Relaxed structures: Ti3W3Ru7

Biaxial strain was applied to Ti3W3Ru7 in the (0001) plane. Positive strain is tensile. The atoms and the rest of the lattice relaxed, so that the only stress is the imposed one.

Ti3W3Ru7 (R3m), -2.4% biaxial strain in the (0001) plane, relaxed in PBEsol (VASP):
{"group": "R3m", "cell": {"a": 4.894, "c": 27.036}, "sites": [["Ru", "3a", 0, 0, 0.9993], ["Ru", "9b", 0.004, 0.502, 0.4106], ["Ru", "9b", 0.1683, 0.3367, 0.9224], ["Ti", "3a", 0, 0, 0.166], ["Ti", "3a", 0, 0, 0.4528], ["Ti", "3a", 0, 0, 0.5473], ["W", "3a", 0, 0, 0.3505], ["W", "3a", 0, 0, 0.6515], ["W", "3a", 0, 0, 0.8335]]}

Ti3W3Ru7 (R3m), -1.2% biaxial strain in the (0001) plane, relaxed in PBEsol (VASP):
{"group": "R3m", "cell": {"a": 4.954, "c": 26.745}, "sites": [["Ru", "3a", 0, 0, 0.9994], ["Ru", "9b", 0.0045, 0.5023, 0.4107], ["Ru", "9b", 0.1683, 0.3367, 0.9223], ["Ti", "3a", 0, 0, 0.1662], ["Ti", "3a", 0, 0, 0.4521], ["Ti", "3a", 0, 0, 0.548], ["W", "3a", 0, 0, 0.3503], ["W", "3a", 0, 0, 0.6518], ["W", "3a", 0, 0, 0.8334]]}

Ti3W3Ru7 (R3m), +1.2% biaxial strain in the (0001) plane, relaxed in PBEsol (VASP):
{"group": "R3m", "cell": {"a": 5.075, "c": 26.171}, "sites": [["Ru", "3a", 0, 0, 0.0005], ["Ru", "9b", 0.0039, 0.5019, 0.4115], ["Ru", "9b", 0.1696, 0.3392, 0.9224], ["Ti", "3a", 0, 0, 0.4502], ["Ti", "3a", 0, 0, 0.5494], ["Ti", "3a", 0, 0, 0.8338], ["W", "3a", 0, 0, 0.1666], ["W", "3a", 0, 0, 0.3478], ["W", "3a", 0, 0, 0.6502]]}

Ti3W3Ru7 (R3m), +2.4% biaxial strain in the (0001) plane, relaxed in PBEsol (VASP):
{"group": "R3m", "cell": {"a": 5.135, "c": 25.884}, "sites": [["Ru", "3a", 0, 0, 0.9995], ["Ru", "9b", 0.0067, 0.5033, 0.4112], ["Ru", "9b", 0.1689, 0.3377, 0.9216], ["Ti", "3a", 0, 0, 0.166], ["Ti", "3a", 0, 0, 0.4497], ["Ti", "3a", 0, 0, 0.5508], ["W", "3a", 0, 0, 0.3494], ["W", "3a", 0, 0, 0.6525], ["W", "3a", 0, 0, 0.8338]]}

Ti3W3Ru7 (R3m), +2.4% biaxial strain in the (0001) plane, other dimensions held, relaxed in PBEsol (VASP):
{"group": "R3m", "cell": {"a": 5.135, "c": 26.454}, "sites": [["Ru", "3a", 0, 0, 0.9994], ["Ru", "9b", 0.0058, 0.5029, 0.4109], ["Ru", "9b", 0.1682, 0.3363, 0.9219], ["Ti", "3a", 0, 0, 0.1661], ["Ti", "3a", 0, 0, 0.4494], ["Ti", "3a", 0, 0, 0.5511], ["W", "3a", 0, 0, 0.3489], ["W", "3a", 0, 0, 0.6535], ["W", "3a", 0, 0, 0.8334]]}
